Relaxed structures from a DFT study of B on Be's site in BeO (P63mc)

They can include metastable forms, forms that only their symmetry keeps from distorting, and reference structures, such as a clean host or a free molecule. Many lattices were held, and may come from another functional.

A supercell with the defect (1 B, 35 Be and 36 O atoms, charge +1), relaxed in r2SCAN:
72
Lattice="8.0785 0 0 4.0393 6.9962 0 0 0 8.7474" pbc="T T T"
Be 2.71 1.58 0.017
Be 5.372 1.58 0.017
B 8.08 1.553 0.004
Be 4.041 3.885 0.008
Be 6.702 3.885 0.017
Be 9.458 3.885 0.017
Be 5.371 6.191 0.017
Be 8.08 6.218 0.013
Be 10.788 6.191 0.017
O 8.08 1.553 1.518
O 2.695 1.554 1.649
O 5.387 1.554 1.649
O 6.733 3.886 1.649
O 9.428 3.886 1.649
O 5.387 6.216 1.649
O 10.773 6.216 1.649
O 4.041 3.885 1.657
O 8.08 6.217 1.658
Be 1.375 0.761 2.177
Be 4.038 0.775 2.196
Be 6.701 0.761 2.177
Be 2.696 3.114 2.2
Be 5.379 3.114 2.2
Be 8.077 3.145 2.177
Be 4.038 5.437 2.2
Be 6.734 5.445 2.196
Be 9.42 5.445 2.196
O 1.339 0.782 3.813
O 4.038 0.781 3.843
O 6.736 0.782 3.813
O 2.69 3.111 3.845
O 5.385 3.111 3.845
O 8.077 3.104 3.813
O 4.038 5.444 3.845
O 6.729 5.442 3.843
O 9.425 5.442 3.843
Be 8.08 1.553 4.346
Be 2.695 1.555 4.37
Be 5.387 1.555 4.37
Be 4.041 3.885 4.378
Be 6.732 3.885 4.37
Be 9.428 3.885 4.37
Be 5.386 6.216 4.37
Be 8.08 6.218 4.378
Be 10.774 6.216 4.37
O 2.686 1.549 6.037
O 5.396 1.549 6.037
O 8.08 1.553 5.997
O 4.041 3.885 6.031
O 6.742 3.88 6.037
O 9.418 3.88 6.037
O 5.387 6.227 6.037
O 8.08 6.217 6.031
O 10.773 6.227 6.037
Be 1.331 0.787 6.521
Be 6.745 0.787 6.521
Be 8.077 3.094 6.521
Be 4.038 0.774 6.556
Be 2.693 3.112 6.557
Be 5.383 3.112 6.557
Be 4.038 5.441 6.557
Be 6.734 5.445 6.556
Be 9.42 5.445 6.556
O 4.038 0.781 8.218
O 2.692 3.112 8.218
O 5.383 3.112 8.218
O 4.038 5.442 8.218
O 6.729 5.442 8.218
O 9.425 5.442 8.218
O 1.235 0.842 8.251
O 6.84 0.842 8.251
O 8.077 2.984 8.251

A supercell with the defect (1 B, 95 Be and 96 O atoms, charge +1), relaxed in r2SCAN:
192
Lattice="10.7714 0 0 5.3857 9.3283 0 0 0 13.1211" pbc="T T T"
Be 2.709 1.582 0.017
Be 5.385 1.557 0.002
Be 8.062 1.582 0.017
B 10.771 1.555 0.004
Be 4.048 3.891 0.004
Be 6.723 3.892 0.004
Be 9.393 3.887 0.017
Be 12.149 3.887 0.017
Be 5.385 6.209 0.004
Be 8.076 6.217 0.002
Be 10.771 6.218 0.006
Be 13.466 6.217 0.002
Be 6.716 8.523 0.017
Be 14.826 8.523 0.017
Be 9.424 8.551 0.006
Be 12.118 8.551 0.006
O 10.771 1.554 1.519
O 2.692 1.555 1.649
O 8.079 1.555 1.649
O 9.424 3.885 1.649
O 12.118 3.885 1.649
O 6.731 8.551 1.649
O 14.812 8.551 1.649
O 5.385 1.553 1.65
O 4.039 3.886 1.653
O 6.732 3.886 1.653
O 5.385 6.219 1.653
O 8.079 6.219 1.65
O 10.771 6.218 1.654
O 13.463 6.219 1.65
O 9.424 8.551 1.654
O 12.118 8.551 1.654
Be 1.377 0.76 2.181
Be 4.048 0.774 2.193
Be 6.724 0.774 2.193
Be 9.395 0.76 2.181
Be 2.701 3.114 2.199
Be 5.386 3.11 2.193
Be 8.071 3.114 2.199
Be 10.771 3.145 2.181
Be 4.04 5.441 2.193
Be 6.732 5.441 2.194
Be 9.424 5.451 2.193
Be 12.119 5.451 2.193
Be 5.386 7.764 2.199
Be 8.086 7.769 2.193
Be 10.772 7.774 2.193
Be 13.457 7.769 2.193
O 1.338 0.782 3.813
O 4.038 0.778 3.838
O 6.734 0.778 3.838
O 9.434 0.782 3.813
O 2.694 3.11 3.838
O 5.386 3.109 3.84
O 8.078 3.11 3.838
O 10.772 3.1 3.813
O 4.039 5.442 3.84
O 6.733 5.442 3.84
O 9.425 5.44 3.838
O 12.118 5.44 3.838
O 5.386 7.773 3.838
O 8.078 7.775 3.838
O 10.772 7.774 3.841
O 13.466 7.775 3.838
Be 2.694 1.557 4.373
Be 5.385 1.556 4.379
Be 8.076 1.557 4.373
Be 10.771 1.555 4.372
Be 4.041 3.888 4.379
Be 6.73 3.888 4.379
Be 9.422 3.887 4.373
Be 12.12 3.887 4.373
Be 5.385 6.216 4.379
Be 8.077 6.218 4.379
Be 10.771 6.219 4.378
Be 13.465 6.218 4.379
Be 6.731 8.548 4.373
Be 14.811 8.548 4.373
Be 9.425 8.55 4.378
Be 12.117 8.55 4.378
O 2.691 1.554 6.021
O 5.385 1.554 6.028
O 8.08 1.554 6.021
O 10.771 1.554 6.017
O 4.038 3.886 6.028
O 6.732 3.886 6.028
O 9.426 3.885 6.021
O 12.116 3.885 6.021
O 5.385 6.219 6.028
O 8.079 6.219 6.028
O 10.771 6.218 6.028
O 13.464 6.219 6.028
O 6.732 8.553 6.021
O 9.424 8.551 6.028
O 12.118 8.551 6.028
O 14.811 8.553 6.021
Be 1.349 0.776 6.554
Be 4.04 0.777 6.56
Be 6.732 0.777 6.56
Be 9.423 0.776 6.554
Be 2.693 3.109 6.558
Be 5.386 3.109 6.563
Be 8.079 3.109 6.558
Be 10.772 3.112 6.554
Be 4.039 5.442 6.563
Be 6.733 5.442 6.563
Be 9.425 5.442 6.56
Be 12.118 5.442 6.56
Be 5.386 7.774 6.558
Be 8.079 7.774 6.56
Be 10.772 7.774 6.562
Be 13.464 7.774 6.56
O 1.348 0.777 8.209
O 4.038 0.779 8.217
O 6.734 0.779 8.217
O 9.424 0.777 8.209
O 2.691 3.109 8.216
O 5.386 3.109 8.217
O 8.081 3.109 8.216
O 10.772 3.111 8.209
O 4.039 5.442 8.217
O 6.733 5.442 8.217
O 9.425 5.44 8.217
O 12.118 5.44 8.217
O 5.386 7.776 8.216
O 8.077 7.774 8.217
O 10.772 7.774 8.216
O 13.466 7.774 8.217
Be 2.694 1.555 8.741
Be 5.385 1.555 8.747
Be 8.077 1.555 8.741
Be 10.771 1.555 8.716
Be 4.04 3.887 8.745
Be 6.731 3.887 8.745
Be 9.424 3.887 8.741
Be 12.118 3.887 8.741
Be 5.385 6.218 8.745
Be 8.078 6.218 8.747
Be 10.771 6.219 8.746
Be 13.464 6.218 8.747
Be 6.732 8.55 8.741
Be 14.81 8.55 8.741
Be 9.425 8.55 8.746
Be 12.117 8.55 8.746
O 2.682 1.551 10.412
O 5.385 1.553 10.407
O 8.089 1.551 10.412
O 10.771 1.554 10.377
O 4.037 3.885 10.403
O 6.734 3.885 10.403
O 9.433 3.879 10.412
O 12.109 3.879 10.412
O 5.385 6.221 10.403
O 8.08 6.22 10.407
O 10.771 6.218 10.404
O 13.462 6.22 10.407
O 6.729 8.561 10.412
O 9.424 8.551 10.404
O 12.118 8.551 10.404
O 14.813 8.561 10.412
Be 1.333 0.786 10.892
Be 4.039 0.775 10.931
Be 6.733 0.775 10.931
Be 9.439 0.786 10.892
Be 2.696 3.111 10.93
Be 5.386 3.109 10.932
Be 8.076 3.112 10.93
Be 10.772 3.093 10.892
Be 4.039 5.442 10.932
Be 6.733 5.442 10.932
Be 9.428 5.442 10.931
Be 12.115 5.442 10.931
Be 5.386 7.77 10.93
Be 8.081 7.776 10.931
Be 10.772 7.774 10.933
Be 13.462 7.776 10.931
O 1.234 0.843 12.626
O 4.019 0.78 12.59
O 6.753 0.78 12.59
O 9.538 0.843 12.626
O 10.772 2.979 12.626
O 2.694 3.11 12.591
O 5.386 3.108 12.589
O 8.078 3.11 12.591
O 4.039 5.442 12.589
O 6.733 5.442 12.589
O 9.433 5.423 12.59
O 12.11 5.423 12.59
O 5.386 7.773 12.591
O 8.067 7.79 12.59
O 10.772 7.774 12.59
O 13.477 7.79 12.59

A supercell with the defect (1 B, 35 Be and 36 O atoms, charge +1), relaxed in HSE06 with r2SCAN's correction to the forces for the k-mesh:
72
Lattice="8.0527 0 0 4.0263 6.9738 0 0 0 8.7199" pbc="T T T"
B 8.054 1.549 0.004
Be 2.7 1.574 0.016
Be 5.355 1.574 0.016
Be 4.028 3.873 0.007
Be 6.682 3.873 0.016
Be 9.426 3.873 0.016
Be 5.354 6.172 0.016
Be 8.054 6.198 0.013
Be 10.753 6.172 0.016
O 8.054 1.548 1.512
O 2.687 1.549 1.644
O 5.37 1.549 1.644
O 6.711 3.873 1.644
O 9.398 3.873 1.644
O 5.37 6.196 1.644
O 10.739 6.196 1.644
O 4.028 3.873 1.651
O 8.054 6.197 1.653
Be 1.369 0.76 2.169
Be 4.025 0.772 2.19
Be 6.681 0.76 2.169
Be 2.688 3.103 2.193
Be 5.362 3.103 2.193
Be 8.051 3.133 2.169
Be 4.025 5.42 2.193
Be 6.712 5.427 2.19
Be 9.39 5.427 2.19
O 1.334 0.78 3.801
O 4.025 0.778 3.831
O 6.715 0.78 3.801
O 2.682 3.101 3.832
O 5.368 3.101 3.832
O 8.051 3.094 3.801
O 4.025 5.427 3.832
O 6.707 5.425 3.831
O 9.394 5.425 3.831
Be 8.054 1.548 4.334
Be 2.685 1.55 4.357
Be 5.37 1.55 4.357
Be 4.028 3.873 4.364
Be 6.711 3.872 4.357
Be 9.397 3.872 4.357
Be 5.368 6.197 4.357
Be 8.054 6.198 4.364
Be 10.739 6.197 4.357
O 2.677 1.544 6.018
O 5.379 1.544 6.018
O 8.054 1.548 5.98
O 4.028 3.873 6.012
O 6.721 3.868 6.018
O 9.388 3.868 6.018
O 5.37 6.207 6.018
O 8.054 6.197 6.012
O 10.739 6.207 6.018
Be 1.327 0.784 6.503
Be 4.025 0.772 6.536
Be 6.723 0.784 6.503
Be 2.684 3.102 6.536
Be 5.365 3.102 6.536
Be 8.051 3.084 6.503
Be 4.025 5.423 6.536
Be 6.713 5.427 6.536
Be 9.39 5.427 6.536
O 1.23 0.84 8.226
O 4.025 0.778 8.192
O 6.819 0.84 8.226
O 8.051 2.973 8.226
O 2.684 3.102 8.191
O 5.366 3.102 8.191
O 4.025 5.424 8.191
O 6.708 5.425 8.192
O 9.394 5.425 8.192

A supercell with the defect (1 B, 35 Be and 36 O atoms, charge +1), relaxed in PBEsol with r2SCAN's correction to the forces for the k-mesh:
72
Lattice="8.0834 0 0 4.0417 7.0004 0 0 0 8.7516" pbc="T T T"
Be 2.71 1.579 0.015
Be 5.376 1.579 0.015
B 8.085 1.554 0.004
Be 4.043 3.888 0.007
Be 6.709 3.887 0.016
Be 9.461 3.888 0.016
Be 5.376 6.196 0.016
Be 8.085 6.221 0.013
Be 10.794 6.196 0.016
O 8.085 1.554 1.519
O 2.697 1.555 1.65
O 5.39 1.555 1.65
O 6.737 3.887 1.65
O 9.434 3.888 1.65
O 5.39 6.22 1.65
O 10.78 6.22 1.65
O 4.044 3.888 1.657
O 8.085 6.221 1.659
Be 1.373 0.764 2.178
Be 4.04 0.776 2.198
Be 6.708 0.763 2.178
Be 2.698 3.115 2.201
Be 5.383 3.115 2.201
Be 8.082 3.144 2.178
Be 4.04 5.441 2.201
Be 6.737 5.448 2.198
Be 9.426 5.448 2.198
O 1.339 0.783 3.816
O 4.04 0.781 3.845
O 6.741 0.783 3.816
O 2.692 3.112 3.846
O 5.388 3.112 3.846
O 8.082 3.106 3.816
O 4.04 5.447 3.846
O 6.733 5.446 3.845
O 9.43 5.446 3.845
Be 2.696 1.556 4.374
Be 5.391 1.556 4.374
Be 8.085 1.554 4.352
Be 4.043 3.888 4.38
Be 6.737 3.887 4.374
Be 9.433 3.887 4.374
Be 5.389 6.221 4.374
Be 8.085 6.221 4.379
Be 10.781 6.221 4.374
O 2.688 1.549 6.04
O 5.399 1.549 6.04
O 8.085 1.554 6.003
O 4.044 3.888 6.033
O 6.746 3.883 6.04
O 9.424 3.883 6.04
O 5.391 6.231 6.04
O 8.085 6.221 6.033
O 10.78 6.231 6.04
Be 1.332 0.787 6.529
Be 6.749 0.787 6.529
Be 8.082 3.096 6.529
Be 4.04 0.775 6.559
Be 2.695 3.114 6.56
Be 5.386 3.114 6.56
Be 4.04 5.444 6.56
Be 6.738 5.448 6.559
Be 9.426 5.448 6.559
O 4.04 0.78 8.221
O 2.694 3.114 8.22
O 5.386 3.113 8.22
O 4.04 5.445 8.22
O 6.734 5.446 8.221
O 9.43 5.446 8.221
O 1.236 0.843 8.255
O 6.844 0.843 8.255
O 8.081 2.986 8.255
